Relaxed structures from a DFT study of interstitial Cu in GeTe (R3m)

They can include metastable forms and reference structures, such as a clean host or a free molecule. Learned potentials proposed many of the starting structures, and made any amorphous part.

A periodic cell (CuGe50Te50, atomic moments summing to 0.5 μB), relaxed in r2SCAN+rVV10:
101
Lattice="10.4285 -6.0209 -7.205 0 12.0418 -7.205 10.4285 6.0209 7.205" pbc="T T T"
Ge 12.522 7.06 -10.997
Ge 10.423 3.543 -10.87
Ge 8.346 7.161 -10.865
Te 10.429 -1.126 -9.361
Te 8.335 2.478 -9.373
Te 12.523 2.476 -9.388
Te 6.277 6.079 -9.352
Te 10.444 6.073 -9.418
Te 14.595 6.078 -9.418
Te 12.524 9.536 -9.448
Te 4.175 9.7 -9.373
Te 8.342 9.694 -9.373
Te 16.695 9.695 -9.37
Ge 10.438 1.161 -7.258
Ge 8.346 4.769 -7.268
Ge 12.53 4.763 -7.268
Ge 6.271 8.377 -7.251
Ge 10.434 8.375 -7.262
Ge 14.602 8.374 -7.26
Ge 4.2 11.966 -7.261
Ge 8.378 12.002 -7.248
Ge 12.522 12.108 -6.912
Te 10.431 -3.558 -5.78
Te 8.344 0.08 -5.772
Te 12.523 0.087 -5.786
Te 6.271 3.687 -5.778
Te 10.442 3.687 -5.784
Te 14.604 3.692 -5.778
Te 4.176 7.277 -5.782
Te 8.346 7.283 -5.777
Te 12.518 7.29 -5.787
Te 16.687 7.288 -5.777
Te 2.097 10.86 -5.799
Te 6.274 10.899 -5.769
Te 18.765 10.903 -5.775
Te 10.402 10.877 -5.706
Te 14.63 10.878 -5.713
Ge 8.232 2.409 -3.788
Ge 16.784 2.384 -3.752
Ge 10.413 -1.308 -3.685
Ge 14.633 -1.307 -3.683
Ge 4.195 9.569 -3.665
Ge 6.271 13.188 -3.663
Ge 6.259 -1.258 -3.65
Ge 4.162 2.377 -3.632
Ge 12.509 2.382 -3.647
Ge 2.094 5.967 -3.639
Ge 6.27 5.994 -3.642
Ge 10.441 5.976 -3.637
Ge 14.614 5.972 -3.631
Ge 18.777 5.979 -3.644
Ge 8.367 9.584 -3.635
Ge 12.527 9.574 -3.643
Ge 16.681 9.591 -3.637
Ge 10.423 13.179 -3.635
Ge 14.625 13.176 -3.629
Te 6.257 1.286 -2.187
Te 10.31 1.348 -2.179
Te 14.699 1.335 -2.169
Te 18.783 1.282 -2.176
Te 4.182 4.9 -2.152
Te 8.341 4.899 -2.168
Te 16.7 4.89 -2.164
Te 6.268 8.501 -2.164
Te 10.441 8.492 -2.158
Te 14.604 8.493 -2.158
Te 8.337 12.099 -2.156
Te 12.525 12.088 -2.153
Te 10.429 15.719 -2.166
Te 2.09 1.301 -2.131
Te 12.519 4.892 -2.147
Cu 12.484 0.019 -2.043
Ge 6.284 3.551 -0.057
Ge 4.19 7.189 -0.052
Ge 8.354 7.179 -0.062
Ge 16.689 7.176 -0.065
Ge 6.274 10.797 -0.058
Ge 14.581 10.784 -0.06
Ge 12.527 14.364 -0.061
Ge 10.427 17.985 -0.053
Ge 16.663 -0.038 -0.047
Ge 18.767 3.549 -0.043
Ge 2.096 3.574 -0.047
Ge 10.452 3.574 -0.029
Ge 14.605 3.576 -0.02
Ge 12.525 7.171 -0.04
Ge 10.45 10.782 -0.047
Ge 8.346 14.4 -0.041
Te 4.183 2.467 1.417
Te 8.36 2.478 1.442
Te 16.682 2.476 1.448
Te 6.267 6.098 1.431
Te 10.429 6.109 1.445
Te 14.612 6.105 1.445
Te 8.338 9.709 1.433
Te 12.515 9.701 1.435
Te 10.434 13.3 1.423
Te 12.524 2.562 1.558
Ge 8.358 4.771 3.558
Ge 12.519 4.803 3.591
Ge 10.454 8.393 3.567

A periodic cell (CuGe50Te50, charge +1), relaxed in r2SCAN+rVV10:
101
Lattice="10.4285 -6.0209 -7.205 0 12.0418 -7.205 10.4285 6.0209 7.205" pbc="T T T"
Ge 12.516 7.092 -10.949
Ge 10.421 3.596 -10.839
Ge 8.344 7.218 -10.839
Te 10.431 -1.206 -9.371
Te 8.351 2.407 -9.36
Te 12.516 2.409 -9.371
Te 6.265 6.021 -9.36
Te 10.435 6.004 -9.393
Te 14.596 6.007 -9.391
Te 12.518 9.503 -9.413
Te 4.176 9.648 -9.358
Te 8.336 9.624 -9.367
Te 16.697 9.622 -9.365
Ge 10.428 1.202 -7.243
Ge 8.347 4.824 -7.231
Ge 12.517 4.825 -7.242
Ge 6.255 8.426 -7.229
Ge 10.435 8.424 -7.232
Ge 14.6 8.427 -7.23
Ge 12.514 12.038 -6.903
Te 10.426 -3.602 -5.773
Te 8.34 0.002 -5.778
Te 12.516 0.011 -5.78
Te 6.251 3.62 -5.783
Te 10.435 3.614 -5.774
Te 14.6 3.617 -5.777
Te 4.17 7.216 -5.772
Te 8.342 7.225 -5.763
Te 12.52 7.23 -5.764
Te 16.691 7.226 -5.764
Te 2.091 10.83 -5.781
Te 6.251 10.832 -5.766
Te 18.78 10.833 -5.759
Te 10.392 10.818 -5.706
Te 14.637 10.82 -5.704
Ge 10.395 -1.236 -3.655
Ge 14.638 -1.234 -3.653
Ge 8.238 2.475 -3.739
Ge 16.799 2.48 -3.741
Ge 6.255 -1.198 -3.631
Ge 4.157 2.412 -3.634
Ge 12.516 2.445 -3.635
Ge 2.084 6.026 -3.621
Ge 6.244 6.033 -3.63
Ge 10.427 6.022 -3.623
Ge 14.607 6.024 -3.628
Ge 18.784 6.036 -3.628
Ge 4.18 9.615 -3.631
Ge 8.335 9.627 -3.601
Ge 12.516 9.616 -3.6
Ge 16.696 9.628 -3.597
Ge 6.259 13.239 -3.633
Ge 10.417 13.259 -3.602
Ge 14.615 13.263 -3.601
Te 2.089 1.215 -2.156
Te 6.249 1.217 -2.185
Te 18.785 1.221 -2.185
Te 10.3 1.273 -2.196
Te 14.737 1.276 -2.195
Te 4.17 4.819 -2.168
Te 8.326 4.822 -2.181
Te 12.518 4.826 -2.15
Te 16.703 4.822 -2.182
Te 6.253 8.425 -2.155
Te 10.427 8.427 -2.15
Te 14.606 8.423 -2.153
Te 8.338 12.041 -2.156
Te 12.518 12.045 -2.151
Te 10.428 15.667 -2.153
Cu 12.522 0.027 -2.035
Ge 4.183 -0.007 -0.026
Ge 8.339 0.011 -0.03
Ge 16.69 0.011 -0.026
Ge 2.088 3.624 -0.03
Ge 6.261 3.615 -0.037
Ge 10.423 3.608 -0.035
Ge 14.608 3.606 -0.028
Ge 18.764 3.615 -0.035
Ge 4.173 7.227 -0.037
Ge 8.356 7.221 -0.029
Ge 12.513 7.227 -0.014
Ge 16.672 7.218 -0.025
Ge 6.256 10.849 -0.028
Ge 14.58 10.845 -0.037
Ge 10.452 10.852 -0.033
Ge 8.351 14.446 -0.02
Ge 12.518 14.416 -0.031
Te 4.178 2.416 1.433
Te 8.344 2.412 1.436
Te 16.688 2.41 1.441
Te 6.263 6.023 1.427
Te 10.429 6.019 1.437
Te 14.597 6.025 1.443
Te 8.354 9.643 1.422
Te 12.515 9.643 1.439
Te 10.434 13.243 1.436
Te 12.515 2.447 1.495
Ge 8.346 4.823 3.577
Ge 12.516 4.836 3.604
Ge 10.45 8.432 3.57
Ge 10.421 6.014 7.185

A periodic cell (CuGe25Te25, charge -1), relaxed in r2SCAN+rVV10:
51
Lattice="0 0 -10.8076 10.4285 6.0209 -3.6025 0 -12.0418 -3.6025" pbc="T T T"
Ge 8.306 -4.866 -14.269
Te 0.129 -9.581 -12.905
Te 2.088 -6.061 -12.862
Te 4.179 -2.433 -12.9
Te 8.364 -2.417 -12.88
Te 6.242 1.181 -12.937
Te 6.202 -6.08 -12.843
Te 8.246 4.592 -12.777
Ge 2.117 -10.813 -10.904
Ge 0.051 -7.251 -10.887
Ge 4.124 -7.278 -10.93
Ge 6.234 -3.639 -10.867
Ge 6.26 3.589 -10.906
Ge 2.053 -3.674 -10.818
Ge 8.311 -0.056 -10.825
Ge 4.098 -0.026 -10.814
Ge 10.366 3.58 -10.808
Te 8.394 -4.807 -9.356
Te 2.07 -8.465 -9.252
Te 0.004 -4.856 -9.308
Te 4.173 -4.85 -9.299
Te 10.414 -1.265 -9.291
Te 2.049 -1.204 -9.33
Te 6.251 -1.23 -9.313
Te 8.334 2.382 -9.291
Te 4.135 2.378 -9.233
Ge 0.022 -9.646 -7.391
Ge 10.39 -5.952 -7.391
Ge 4.117 -9.648 -7.277
Ge 6.308 -6.028 -7.301
Ge 8.385 -2.499 -7.339
Ge 4.059 -2.427 -7.309
Ge 8.329 4.777 -7.267
Ge 2.067 -6.086 -7.25
Ge 10.392 1.124 -7.217
Ge 6.201 1.182 -7.221
Cu 8.341 -4.894 -6.003
Te 2.031 -10.859 -5.671
Te 4.181 -7.248 -5.667
Te 2.09 -3.641 -5.727
Te 8.346 -0.059 -5.723
Te 0.007 -0.018 -5.659
Te 4.159 -0.019 -5.699
Te 6.239 3.593 -5.681
Te 10.422 3.59 -5.705
Te 6.098 -3.611 -5.609
Ge 2.234 -8.371 -3.751
Ge 4.188 -4.837 -3.688
Ge 8.279 2.277 -3.711
Ge 6.219 -1.266 -3.611
Ge 2.046 -1.225 -3.621

A periodic cell (CuGe25Te25, atomic moments summing to 0.5 μB), relaxed in r2SCAN+rVV10:
51
Lattice="0 0 -10.8076 10.4285 6.0209 -3.6025 0 -12.0418 -3.6025" pbc="T T T"
Ge 8.326 -4.851 -14.523
Te 8.352 -2.405 -13.067
Te 6.275 1.206 -12.965
Te 8.355 4.822 -12.957
Te 0.013 -9.63 -12.915
Te 2.097 -6.015 -12.925
Te 6.254 -6.017 -12.943
Te 4.166 -2.419 -12.934
Ge 2.118 -3.608 -10.951
Ge 8.42 0.17 -11.012
Ge 0.06 -7.186 -10.935
Ge 4.18 -7.214 -10.93
Ge 8.315 -7.217 -10.895
Ge 6.133 -3.678 -10.919
Ge 4.164 -0.039 -10.89
Ge 6.226 3.594 -10.875
Cu 8.353 -2.345 -10.397
Te 0.015 -12.032 -9.361
Te 6.273 -8.401 -9.359
Te 2.112 -1.214 -9.356
Te 4.192 2.405 -9.351
Te 2.108 -8.42 -9.343
Te 0.017 -4.806 -9.333
Te 4.126 -4.843 -9.309
Te 8.362 -4.829 -9.319
Te 6.222 -1.187 -9.278
Te 8.371 2.443 -9.33
Ge 0.147 -9.649 -7.366
Ge 4.161 -9.633 -7.279
Ge 2.092 -6.012 -7.332
Ge 6.238 -6.011 -7.282
Ge 0.006 -2.426 -7.274
Ge 4.183 -2.437 -7.299
Ge 2.071 1.193 -7.276
Ge 6.251 1.195 -7.251
Ge 10.423 1.207 -7.274
Ge 8.328 -2.415 -7.242
Te 4.184 -0.003 -5.753
Te 0.049 -7.196 -5.686
Te 4.179 -7.208 -5.747
Te 2.096 -3.622 -5.73
Te 6.248 -3.622 -5.7
Te 8.351 0.004 -5.71
Ge 2.076 -8.44 -3.654
Ge 4.165 -4.821 -3.737
Ge 2.057 -1.227 -3.68
Ge 6.219 -1.206 -3.729
Ge 8.33 2.393 -3.684
Ge 10.417 6.011 -3.642
Te 0.006 -2.393 -2.146
Te 2.137 1.207 -2.133

A periodic cell (CuGe25Te25, atomic moments summing to 0.5 μB), relaxed in r2SCAN+rVV10:
51
Lattice="0 0 -10.8076 10.4285 6.0209 -3.6025 0 -12.0418 -3.6025" pbc="T T T"
Te 8.368 -7.176 -16.512
Ge 8.321 -4.818 -14.488
Ge 6.26 -8.422 -14.442
Cu 8.177 0.039 -14.053
Te 0.029 -9.608 -12.945
Te 4.194 -9.602 -12.933
Te 2.11 -5.989 -12.936
Te 6.288 -5.967 -12.935
Te 4.132 -2.399 -12.891
Te 8.39 -2.402 -12.915
Te 6.197 1.266 -12.825
Ge 2.058 -10.845 -10.874
Ge 0.08 -7.26 -10.898
Ge 4.161 -7.215 -10.868
Ge 8.33 -7.23 -10.862
Ge 2.076 -3.587 -10.91
Ge 6.235 -3.592 -10.856
Ge 4.196 0.005 -10.901
Ge 10.422 -3.603 -10.846
Ge 8.329 0.038 -10.842
Te 0.022 -12.012 -9.338
Te 2.153 -8.405 -9.319
Te 6.286 -8.402 -9.34
Te 0.01 -4.781 -9.302
Te 4.19 -4.768 -9.334
Te 8.37 -4.784 -9.336
Te 2.097 -1.198 -9.298
Te 6.255 -1.178 -9.285
Te 8.359 2.45 -9.288
Ge 6.228 -6.04 -7.274
Ge 0.024 -2.393 -7.279
Ge 4.161 -2.382 -7.326
Ge 8.314 -2.444 -7.289
Ge 6.225 1.219 -7.332
Ge 2.073 -6.012 -7.241
Te 8.366 0.03 -5.862
Te 2.111 -10.821 -5.736
Te 0.031 -7.188 -5.711
Te 4.192 -7.198 -5.736
Te 2.106 -3.579 -5.702
Te 6.267 -3.578 -5.728
Te 4.178 0.017 -5.702
Ge 6.059 -1.274 -3.765
Ge 8.407 2.581 -3.784
Ge 2.071 -8.433 -3.671
Ge 0.063 -4.75 -3.727
Ge 4.153 -4.819 -3.668
Ge 2.09 -1.195 -3.727
Ge 4.145 2.387 -3.66
Ge 10.427 6.009 -3.638
Te 0.012 -2.383 -2.091

A periodic cell (CuGe25Te25, charge +1), relaxed in HSE06:
51
Lattice="0 0 -10.8076 10.4285 6.0209 -3.6025 0 -12.0418 -3.6025" pbc="T T T"
Ge 10.401 -1.245 -14.461
Ge 8.331 -4.852 -14.439
Ge 4.158 -4.848 -14.392
Te 10.313 1.298 -12.957
Te 0.013 -9.648 -12.925
Te 2.091 -6.042 -12.909
Te 6.282 -6.032 -12.925
Te 4.191 -2.414 -12.921
Te 8.362 -2.417 -12.923
Te 6.282 1.197 -12.938
Te 8.355 4.807 -12.931
Ge 4.171 -7.287 -10.87
Ge 2.057 -3.621 -10.867
Ge 6.346 -3.587 -10.935
Ge 10.425 -3.647 -10.831
Ge 4.169 -0.047 -10.825
Ge 8.334 -0.02 -10.832
Ge 6.263 3.559 -10.806
Ge 10.405 3.574 -10.82
Te 2.127 -8.603 -9.359
Te 4.302 -4.765 -9.356
Cu 2.061 -6.05 -9.306
Te 8.369 -4.819 -9.33
Te 2.104 -1.225 -9.331
Te 6.289 -1.213 -9.328
Te 4.197 2.388 -9.33
Te 8.374 2.391 -9.315
Ge 2.062 1.054 -7.329
Ge 6.251 -6.042 -7.225
Ge 8.303 -2.459 -7.207
Ge 4.172 -2.442 -7.227
Ge 6.228 1.161 -7.229
Ge 10.397 1.181 -7.21
Ge 8.322 4.802 -7.226
Ge 2.105 -6.03 -6.903
Te 4.228 -7.251 -5.669
Te 0.006 -7.24 -5.67
Te 2.11 -3.579 -5.67
Te 6.268 -3.629 -5.707
Te 0.025 -0.007 -5.733
Te 4.185 -0.017 -5.729
Te 8.355 -0.011 -5.722
Te 6.27 3.613 -5.731
Ge 8.218 2.428 -3.728
Ge 2.067 -8.481 -3.609
Ge 2.062 -1.209 -3.6
Ge 6.241 -1.235 -3.632
Ge 4.149 2.372 -3.618
Ge 10.393 5.987 -3.626
Te 0.009 -2.403 -2.123
Te 2.104 1.208 -2.111

A periodic cell (CuGe25Te25, net moment 1 μB), relaxed in HSE06:
51
Lattice="0 0 -10.8076 10.4285 6.0209 -3.6025 0 -12.0418 -3.6025" pbc="T T T"
Ge 8.328 -4.846 -14.432
Te 0.009 -9.637 -12.922
Te 2.092 -6.035 -12.885
Te 6.265 -6.022 -12.92
Te 4.175 -2.441 -12.897
Te 8.36 -2.409 -12.896
Te 6.281 1.189 -12.933
Te 10.263 1.267 -12.877
Te 8.352 4.815 -12.928
Ge 6.395 -3.547 -10.968
Ge 4.163 -7.267 -10.872
Ge 0.016 -7.225 -10.925
Ge 2.088 -3.642 -10.896
Ge 8.35 -0.026 -10.881
Ge 10.427 -3.629 -10.847
Ge 4.17 -0.068 -10.813
Ge 6.264 3.565 -10.804
Ge 10.408 3.56 -10.807
Te 4.294 -4.77 -9.366
Te 2.106 -8.602 -9.324
Cu 2.031 -6.04 -9.338
Te 8.356 -4.817 -9.303
Te 2.099 -1.24 -9.323
Te 6.263 -1.234 -9.268
Te 10.416 -1.219 -9.257
Te 4.193 2.386 -9.326
Te 8.367 2.381 -9.307
Ge 4.221 -2.443 -7.284
Ge 2.055 1.064 -7.328
Ge 6.262 -6.016 -7.249
Ge 8.289 -2.459 -7.248
Ge 6.235 1.146 -7.224
Ge 8.315 4.802 -7.225
Ge 2.107 -6.02 -6.922
Te 4.224 -7.243 -5.663
Te 6.25 -3.635 -5.668
Te 0.021 -0.003 -5.723
Te 4.181 -0.031 -5.723
Te 8.355 -0.02 -5.704
Te 6.265 3.615 -5.725
Te 2.104 -3.59 -5.64
Ge 4.178 -4.829 -3.676
Ge 8.234 2.406 -3.728
Ge 2.071 -8.461 -3.617
Ge 0.001 -4.836 -3.63
Ge 2.075 -1.223 -3.598
Ge 6.248 -1.244 -3.637
Ge 4.15 2.37 -3.62
Ge 10.394 5.99 -3.622
Te 0.003 -2.409 -2.11
Te 2.105 1.21 -2.109

A periodic cell (CuGe25Te25, charge -1), relaxed in HSE06:
51
Lattice="0 0 -10.8076 10.4285 6.0209 -3.6025 0 -12.0418 -3.6025" pbc="T T T"
Te 10.401 -3.654 -16.525
Ge 8.359 -4.815 -14.476
Te 2.088 -6.038 -12.954
Te 4.171 -2.396 -12.969
Te 6.221 -6.039 -12.911
Te 8.35 -2.405 -12.945
Te 6.207 1.2 -12.875
Te 8.182 4.719 -12.673
Ge 4.197 -7.226 -10.909
Ge 6.188 -3.62 -10.9
Ge 4.178 0.042 -10.865
Ge 8.312 -0.021 -10.858
Ge 6.266 3.611 -10.911
Ge -0.001 -7.253 -10.844
Ge 2.071 -3.626 -10.833
Te 8.365 -4.712 -9.429
Te 6.249 -1.2 -9.351
Te 2.091 -8.453 -9.325
Te 0.019 -4.812 -9.321
Te 4.192 -4.825 -9.346
Te 2.039 -1.212 -9.321
Te 8.314 2.38 -9.309
Te 10.425 6.012 -9.309
Te 4.1 2.363 -9.221
Cu 8.45 -7.161 -8.475
Ge 8.449 4.872 -7.54
Ge 0.081 -9.636 -7.365
Ge 2.166 1.246 -7.378
Ge 0.01 -2.406 -7.27
Ge 10.395 1.14 -7.298
Ge 6.276 1.217 -7.304
Ge 2.074 -6.051 -7.248
Ge 6.285 -6.074 -7.18
Ge 4.151 -2.408 -7.244
Ge 8.332 -2.425 -7.233
Te 0.015 -7.238 -5.765
Te 4.145 -7.277 -5.67
Te 2.094 -3.612 -5.741
Te 6.276 -3.604 -5.717
Te 4.157 0.009 -5.727
Te 8.354 0.011 -5.744
Te 6.189 3.57 -5.7
Ge 2.13 -1.142 -3.762
Ge 2.129 -8.455 -3.659
Ge 4.141 -4.84 -3.655
Ge 4.173 2.401 -3.689
Ge 6.228 -1.206 -3.647
Ge 8.316 2.454 -3.58
Te 0.104 -2.446 -2.221
Te 2.034 1.168 -2.092
Ge 0.068 0.034 -0.164

A periodic cell (CuGe25Te25, charge +1), relaxed in DD-RSH-CAM:
51
Lattice="0 0 -10.8076 10.4285 6.0209 -3.6025 0 -12.0418 -3.6025" pbc="T T T"
Ge 8.331 -4.851 -14.453
Ge 10.396 -1.248 -14.482
Ge 4.159 -4.847 -14.405
Te 10.298 1.308 -12.951
Te 0.013 -9.65 -12.911
Te 2.09 -6.042 -12.895
Te 6.283 -6.032 -12.911
Te 4.192 -2.412 -12.908
Te 8.365 -2.415 -12.911
Te 6.281 1.196 -12.922
Te 8.356 4.809 -12.914
Ge 4.177 -7.29 -10.889
Ge 2.057 -3.613 -10.886
Ge 6.349 -3.586 -10.95
Ge 10.423 -3.648 -10.845
Ge 4.168 -0.048 -10.84
Ge 8.332 -0.021 -10.846
Ge 6.267 3.556 -10.818
Ge 10.404 3.577 -10.832
Te 2.128 -8.621 -9.352
Te 4.317 -4.756 -9.351
Cu 2.062 -6.05 -9.316
Te 8.37 -4.819 -9.315
Te 2.104 -1.228 -9.321
Te 6.289 -1.212 -9.313
Te 10.427 -1.224 -9.253
Te 4.197 2.386 -9.317
Te 8.377 2.39 -9.3
Ge 2.063 1.053 -7.34
Ge 6.252 -6.044 -7.239
Ge 8.299 -2.461 -7.217
Ge 4.171 -2.44 -7.241
Ge 6.227 1.161 -7.243
Ge 10.396 1.181 -7.223
Ge 8.321 4.801 -7.241
Ge 2.102 -6.032 -6.902
Te 4.234 -7.255 -5.651
Te 2.109 -3.572 -5.653
Te 6.265 -3.631 -5.69
Te 0.024 -0.007 -5.717
Te 4.187 -0.017 -5.712
Te 8.353 -0.01 -5.708
Te 6.266 3.614 -5.72
Ge 8.218 2.43 -3.739
Ge 2.066 -8.481 -3.622
Ge 2.062 -1.204 -3.612
Ge 6.241 -1.235 -3.647
Ge 4.151 2.371 -3.631
Ge 10.393 5.986 -3.64
Te 0.008 -2.402 -2.11
Te 2.105 1.211 -2.095

A periodic cell (CuGe25Te25, net moment 1 μB), relaxed in DD-RSH-CAM:
51
Lattice="0 0 -10.8076 10.4285 6.0209 -3.6025 0 -12.0418 -3.6025" pbc="T T T"
Ge 8.328 -4.846 -14.449
Te 0.008 -9.639 -12.905
Te 2.091 -6.034 -12.873
Te 6.267 -6.023 -12.903
Te 4.177 -2.437 -12.882
Te 8.364 -2.407 -12.885
Te 6.279 1.187 -12.915
Te 10.253 1.279 -12.874
Te 8.352 4.816 -12.91
Ge 6.39 -3.551 -10.978
Ge 4.171 -7.269 -10.893
Ge 0.007 -7.233 -10.941
Ge 2.09 -3.631 -10.917
Ge 10.426 -3.63 -10.863
Ge 8.349 -0.024 -10.895
Ge 4.169 -0.067 -10.83
Ge 6.267 3.562 -10.816
Ge 10.407 3.563 -10.821
Te 4.309 -4.762 -9.353
Te 2.108 -8.618 -9.317
Cu 2.032 -6.041 -9.35
Te 8.357 -4.817 -9.287
Te 2.099 -1.243 -9.31
Te 6.267 -1.232 -9.257
Te 4.193 2.384 -9.312
Te 8.368 2.381 -9.288
Te 10.409 -1.223 -9.239
Ge 6.264 -6.019 -7.265
Ge 8.288 -2.46 -7.259
Ge 4.218 -2.439 -7.298
Ge 2.057 1.062 -7.34
Ge 6.233 1.146 -7.24
Ge 8.315 4.801 -7.24
Ge 2.105 -6.023 -6.923
Te 6.247 -3.636 -5.655
Te 0.019 -0.004 -5.708
Te 4.182 -0.031 -5.703
Te 8.353 -0.019 -5.688
Te 6.261 3.615 -5.714
Te 4.228 -7.247 -5.644
Te 2.105 -3.586 -5.623
Ge 4.18 -4.829 -3.685
Ge 6.249 -1.242 -3.655
Ge 8.233 2.409 -3.741
Ge 2.071 -8.462 -3.631
Ge -0.001 -4.834 -3.644
Ge 2.074 -1.218 -3.611
Ge 4.152 2.369 -3.632
Ge 10.394 5.988 -3.637
Te 0.002 -2.408 -2.095
Te 2.105 1.212 -2.093

A periodic cell (CuGe25Te25, charge -1), relaxed in DD-RSH-CAM:
51
Lattice="0 0 -10.8076 10.4285 6.0209 -3.6025 0 -12.0418 -3.6025" pbc="T T T"
Te 10.408 -3.651 -16.503
Ge 8.36 -4.818 -14.504
Ge 8.309 2.392 -14.393
Te 4.17 -2.392 -12.955
Te 2.09 -6.042 -12.938
Te 6.232 -6.037 -12.899
Te 8.35 -2.407 -12.931
Te 6.207 1.195 -12.863
Te 8.21 4.736 -12.693
Ge 0 -7.25 -10.86
Ge 4.2 -7.224 -10.924
Ge 2.069 -3.619 -10.859
Ge 6.196 -3.613 -10.915
Ge 4.17 0.037 -10.88
Ge 8.318 -0.028 -10.873
Ge 6.269 3.614 -10.932
Te 8.356 -4.697 -9.411
Te 2.093 -8.447 -9.316
Te 0.018 -4.817 -9.304
Te 4.189 -4.822 -9.33
Te 2.046 -1.209 -9.298
Te 6.245 -1.195 -9.335
Te 8.32 2.386 -9.298
Te 10.413 6.007 -9.294
Te 4.112 2.369 -9.218
Ge 8.434 4.862 -7.553
Ge 0.072 -9.634 -7.371
Ge 2.165 1.245 -7.38
Ge 2.075 -6.052 -7.264
Ge 0.011 -2.403 -7.299
Ge 4.155 -2.405 -7.258
Ge 8.334 -2.428 -7.257
Ge 10.402 1.144 -7.313
Ge 6.278 1.22 -7.321
Ge 6.23 -6.051 -7.186
Te 4.14 -7.271 -5.658
Te 0.018 -7.242 -5.748
Te 2.095 -3.614 -5.725
Te 6.269 -3.604 -5.7
Te 4.166 0.009 -5.714
Te 8.352 0.011 -5.728
Te 6.164 3.553 -5.686
Cu 8.44 4.872 -4.836
Ge 2.124 -1.149 -3.767
Ge 2.122 -8.458 -3.675
Ge 4.14 -4.835 -3.668
Ge 6.231 -1.205 -3.662
Ge 4.176 2.405 -3.725
Te 0.111 -2.464 -2.204
Te 2.039 1.174 -2.073
Ge 0.114 0.06 -0.157
